Relaxed structures: In4PAs2Sb

Films of In4PAs2Sb with (100) faces were cut to different thicknesses. Each has the bulk's composition, and bare surfaces. Indices refer to the conventional cell of the ordered crystal (I-42m). On the tetragonal axes of the simpler crystal in which P and Sb aren't told apart, (100) is of the type {110}. The in-plane lattice was held at the bulk's, and all atoms relaxed.

In4PAs2Sb (I-42m), relaxed in r2SCAN+D3(BJ):
{"group": "I-42m", "cell": {"a": 6.144, "c": 12.238}, "sites": [["As", "4d", 0, 0.5, 0.25], ["In", "8i", 0.2336, 0.2336, 0.3729], ["P", "2b", 0, 0, 0.5], ["Sb", "2a", 0, 0, 0]]}

The (100) surface of In4PAs2Sb (I-42m), 6.1 Å film, relaxed in r2SCAN:
16
Lattice="12.2984 0 0 0 6.1744 0 0 0 18.9455" pbc="T T F"
P 0 3.087 7.382
As 8.548 0.905 8.031
As 3.75 5.27 8.031
In 1.672 1.08 8.201
Sb 6.149 3.087 8.236
In 10.626 5.095 8.201
In 10.749 2.032 9.191
In 1.549 4.142 9.191
In 4.6 1.055 9.754
In 7.698 5.12 9.754
Sb 0 0 10.71
In 7.822 2.007 10.744
In 4.477 4.167 10.744
As 2.399 2.183 10.914
As 9.9 3.992 10.914
P 6.149 0 11.564

The (100) surface of In4PAs2Sb (I-42m), 6.1 Å film, relaxed in PBEsol:
16
Lattice="12.2337 0 0 0 6.1495 0 0 0 18.9455" pbc="T T F"
P 0 3.075 7.36
As 8.459 0.96 8.047
As 3.775 5.19 8.047
In 1.659 1.052 8.191
Sb 6.117 3.075 8.24
In 10.575 5.098 8.191
In 10.693 2.046 9.183
In 1.541 4.103 9.183
In 4.576 1.029 9.762
In 7.658 5.121 9.762
Sb 0 0 10.705
In 7.776 2.023 10.755
In 4.458 4.127 10.755
As 2.342 2.115 10.898
As 9.892 4.034 10.898
P 6.117 0 11.586

The (100) surface of In4PAs2Sb (I-42m), 6.1 Å film, relaxed in r2SCAN+D3(BJ):
16
Lattice="12.2378 0 0 0 6.1444 0 0 0 18.9455" pbc="T T F"
P 0 3.072 7.367
As 8.483 0.918 8.037
As 3.755 5.226 8.037
In 1.673 1.068 8.176
Sb 6.119 3.072 8.236
In 10.565 5.077 8.176
In 10.698 2.025 9.186
In 1.54 4.119 9.186
In 4.579 1.047 9.76
In 7.659 5.097 9.76
Sb 0 0 10.709
In 7.792 2.004 10.77
In 4.446 4.14 10.77
As 2.364 2.154 10.908
As 9.874 3.991 10.908
P 6.119 0 11.579

The (100) surface of In4PAs2Sb (I-42m), 9.2 Å film, relaxed in r2SCAN:
24
Lattice="12.2984 0 0 0 6.1744 0 0 0 22.0204" pbc="T T F"
In 1.954 1.392 7.616
Sb 6.149 3.087 7.646
In 10.345 4.783 7.616
As 8.67 0.56 7.854
P 0 3.087 7.894
As 3.629 5.615 7.854
In 10.612 1.656 9.394
In 1.687 4.519 9.394
In 4.759 1.455 9.471
In 7.539 4.72 9.471
Sb 0 0 11.01
P 6.149 0 11.01
As 3.193 3.087 11.01
As 9.105 3.087 11.01
In 7.539 1.455 12.549
In 4.759 4.72 12.549
In 1.687 1.656 12.626
In 10.612 4.519 12.626
P 0 3.087 14.127
As 3.629 0.56 14.166
As 8.67 5.615 14.166
In 10.345 1.392 14.404
Sb 6.149 3.087 14.374
In 1.954 4.783 14.404

The (100) surface of In4PAs2Sb (I-42m), 9.2 Å film, relaxed in PBEsol:
24
Lattice="12.2337 0 0 0 6.1495 0 0 0 22.0204" pbc="T T F"
In 1.952 1.354 7.711
Sb 6.117 3.075 7.678
In 10.282 4.795 7.711
As 8.579 0.601 7.879
P 0 3.075 7.9
As 3.655 5.548 7.879
In 10.563 1.66 9.39
In 1.671 4.489 9.39
In 4.724 1.438 9.486
In 7.51 4.711 9.486
Sb 0 0 11.01
P 6.117 0 11.01
As 3.174 3.075 11.01
As 9.06 3.075 11.01
In 7.51 1.438 12.535
In 4.724 4.711 12.535
In 1.671 1.66 12.63
In 10.563 4.489 12.63
As 3.655 0.601 14.141
P 0 3.075 14.12
As 8.579 5.548 14.141
In 10.282 1.354 14.31
Sb 6.117 3.075 14.343
In 1.952 4.795 14.31

The (100) surface of In4PAs2Sb (I-42m), 9.2 Å film, relaxed in r2SCAN+D3(BJ):
24
Lattice="12.2378 0 0 0 6.1444 0 0 0 22.0204" pbc="T T F"
In 1.95 1.375 7.623
Sb 6.119 3.072 7.647
In 10.288 4.77 7.623
As 8.611 0.573 7.857
P 0 3.072 7.893
As 3.627 5.571 7.857
In 10.56 1.65 9.394
In 1.678 4.495 9.394
In 4.734 1.447 9.474
In 7.504 4.698 9.474
Sb 0 0 11.01
P 6.119 0 11.01
As 3.177 3.072 11.01
As 9.061 3.072 11.01
In 7.504 1.447 12.546
In 4.734 4.698 12.546
In 1.678 1.65 12.627
In 10.56 4.495 12.627
P 0 3.072 14.127
As 3.627 0.573 14.163
As 8.611 5.571 14.163
In 10.288 1.375 14.397
Sb 6.119 3.072 14.374
In 1.95 4.77 14.397

The (100) surface of In4PAs2Sb (I-42m), 12.3 Å film, relaxed in r2SCAN:
32
Lattice="12.2984 0 0 0 6.1744 0 0 0 25.0954" pbc="T T F"
In 1.827 1.158 7.747
Sb 6.149 3.087 7.714
In 10.471 5.017 7.747
P 0 3.087 7.824
As 8.58 0.659 7.896
As 3.718 5.515 7.896
In 10.553 1.801 9.37
In 1.745 4.373 9.37
In 4.791 1.357 9.499
In 7.507 4.818 9.499
Sb 0 0 10.794
As 3.183 2.907 11.029
As 9.116 3.268 11.029
P 6.149 0 11.178
In 7.706 1.541 12.5
In 4.592 4.634 12.5
In 1.557 1.547 12.595
In 10.741 4.628 12.595
P 0 3.087 13.918
As 9.332 0.18 14.066
As 2.967 5.994 14.066
Sb 6.149 3.087 14.301
In 10.94 1.73 15.596
In 1.358 4.444 15.596
In 4.404 1.286 15.725
In 7.894 4.888 15.725
As 2.431 2.428 17.2
As 9.867 3.746 17.2
P 6.149 0 17.271
In 7.976 1.93 17.348
In 4.322 4.245 17.348
Sb 0 0 17.381

The (100) surface of In4PAs2Sb (I-42m), 12.3 Å film, relaxed in PBEsol:
32
Lattice="12.2337 0 0 0 6.1495 0 0 0 25.0954" pbc="T T F"
Sb 6.117 3.075 7.758
As 8.492 0.7 7.911
In 1.799 1.113 7.91
P 0 3.075 7.879
In 10.434 5.036 7.91
As 3.741 5.45 7.911
In 10.456 1.84 9.386
In 1.778 4.31 9.386
In 4.772 1.316 9.509
In 7.462 4.833 9.509
Sb 0 0 10.736
As 3.195 2.857 11.057
As 9.039 3.293 11.057
P 6.117 0 11.213
In 7.649 1.555 12.516
In 4.585 4.594 12.516
In 1.532 1.519 12.579
In 10.702 4.63 12.579
P 0 3.075 13.882
As 9.312 0.218 14.039
As 2.922 5.932 14.039
Sb 6.117 3.075 14.359
In 10.889 1.759 15.586
In 1.345 4.391 15.586
In 4.339 1.235 15.709
In 7.895 4.914 15.709
P 6.117 0 17.217
In 7.916 1.962 17.186
As 2.376 2.375 17.184
As 9.858 3.775 17.184
In 4.318 4.188 17.186
Sb 0 0 17.337

The (100) surface of In4PAs2Sb (I-42m), 12.3 Å film, relaxed in r2SCAN+D3(BJ):
32
Lattice="12.2378 0 0 0 6.1444 0 0 0 25.0954" pbc="T T F"
Sb 6.119 3.072 7.723
In 1.824 1.143 7.764
P 0 3.072 7.831
In 10.414 5.001 7.764
As 8.522 0.673 7.907
As 3.715 5.472 7.907
In 10.498 1.799 9.38
In 1.739 4.345 9.38
In 4.768 1.346 9.507
In 7.469 4.799 9.507
Sb 0 0 10.793
As 3.169 2.885 11.037
As 9.069 3.26 11.037
P 6.119 0 11.188
In 7.667 1.539 12.5
In 4.571 4.605 12.5
In 1.548 1.533 12.595
In 10.69 4.611 12.595
P 0 3.072 13.908
As 9.288 0.187 14.059
As 2.95 5.957 14.059
Sb 6.119 3.072 14.302
In 10.887 1.727 15.588
In 1.351 4.418 15.588
In 4.379 1.273 15.716
In 7.858 4.872 15.716
As 2.404 2.4 17.188
As 9.834 3.745 17.188
P 6.119 0 17.265
In 7.943 1.929 17.331
In 4.295 4.215 17.331
Sb 0 0 17.373

The (100) surface of In4PAs2Sb (I-42m), 15.4 Å film, relaxed in r2SCAN:
40
Lattice="12.2984 0 0 0 6.1744 0 0 0 28.1703" pbc="T T F"
In 1.871 1.207 7.687
Sb 6.149 3.087 7.705
In 10.428 4.967 7.687
P 0 3.087 7.785
As 8.577 0.627 7.891
As 3.722 5.547 7.891
In 10.585 1.754 9.331
In 1.713 4.42 9.331
In 4.781 1.402 9.515
In 7.518 4.772 9.515
Sb 0 0 10.831
As 3.127 2.973 11.013
As 9.172 3.201 11.013
P 6.149 0 11.141
In 7.764 1.462 12.476
In 4.535 4.713 12.476
In 1.516 1.62 12.601
In 10.783 4.554 12.601
As 2.988 0 14.085
As 9.31 0 14.085
P 0 3.087 14.085
Sb 6.149 3.087 14.085
In 10.783 1.62 15.57
In 1.516 4.554 15.57
In 4.535 1.462 15.695
In 7.764 4.713 15.695
P 6.149 0 17.03
As 9.172 2.973 17.157
As 3.127 3.201 17.157
Sb 0 0 17.339
In 7.518 1.402 18.655
In 4.781 4.772 18.655
In 1.713 1.754 18.839
In 10.585 4.42 18.839
As 3.722 0.627 20.279
As 8.577 5.547 20.279
P 0 3.087 20.385
In 10.428 1.207 20.484
Sb 6.149 3.087 20.466
In 1.871 4.967 20.484

The (100) surface of In4PAs2Sb (I-42m), 15.4 Å film, relaxed in PBEsol:
40
Lattice="12.2337 0 0 0 6.1495 0 0 0 28.1703" pbc="T T F"
In 1.868 1.184 7.826
P 0 3.075 7.827
Sb 6.117 3.075 7.753
In 10.365 4.966 7.826
As 8.482 0.66 7.922
As 3.752 5.489 7.922
In 10.512 1.766 9.341
In 1.722 4.384 9.341
In 4.764 1.377 9.545
In 7.47 4.772 9.545
Sb 0 0 10.814
As 3.117 2.948 11.032
As 9.117 3.202 11.032
P 6.117 0 11.183
In 7.734 1.458 12.49
In 4.5 4.691 12.49
In 1.493 1.613 12.598
In 10.74 4.537 12.598
As 2.952 0 14.085
As 9.282 0 14.085
P 0 3.075 14.085
Sb 6.117 3.075 14.085
In 10.74 1.613 15.572
In 1.493 4.537 15.572
In 4.5 1.458 15.68
In 7.734 4.691 15.68
P 6.117 0 16.987
As 9.117 2.948 17.139
As 3.117 3.202 17.139
Sb 0 0 17.356
In 7.47 1.377 18.625
In 4.764 4.772 18.625
In 1.722 1.766 18.829
In 10.512 4.384 18.829
As 3.752 0.66 20.248
As 8.482 5.489 20.248
In 10.365 1.184 20.345
P 0 3.075 20.343
In 1.868 4.966 20.345
Sb 6.117 3.075 20.418

The (100) surface of In4PAs2Sb (I-42m), 15.4 Å film, relaxed in r2SCAN+D3(BJ):
40
Lattice="12.2378 0 0 0 6.1444 0 0 0 28.1703" pbc="T T F"
In 1.87 1.194 7.707
Sb 6.119 3.072 7.721
In 10.368 4.951 7.707
P 0 3.072 7.795
As 8.517 0.639 7.911
As 3.721 5.506 7.911
In 10.531 1.751 9.343
In 1.707 4.394 9.343
In 4.758 1.394 9.533
In 7.48 4.751 9.533
Sb 0 0 10.836
As 3.111 2.956 11.027
As 9.126 3.189 11.027
P 6.119 0 11.158
In 7.73 1.455 12.484
In 4.508 4.689 12.484
In 1.504 1.611 12.605
In 10.734 4.533 12.605
As 2.969 0 14.085
As 9.269 0 14.085
P 0 3.072 14.085
Sb 6.119 3.072 14.085
In 10.734 1.611 15.566
In 1.504 4.533 15.566
In 4.508 1.455 15.686
In 7.73 4.689 15.686
P 6.119 0 17.012
As 9.126 2.956 17.144
As 3.111 3.189 17.144
Sb 0 0 17.335
In 7.48 1.394 18.637
In 4.758 4.751 18.637
In 1.707 1.751 18.827
In 10.531 4.394 18.827
As 3.721 0.639 20.26
As 8.517 5.506 20.26
P 0 3.072 20.375
Sb 6.119 3.072 20.45
In 10.368 1.194 20.463
In 1.87 4.951 20.463
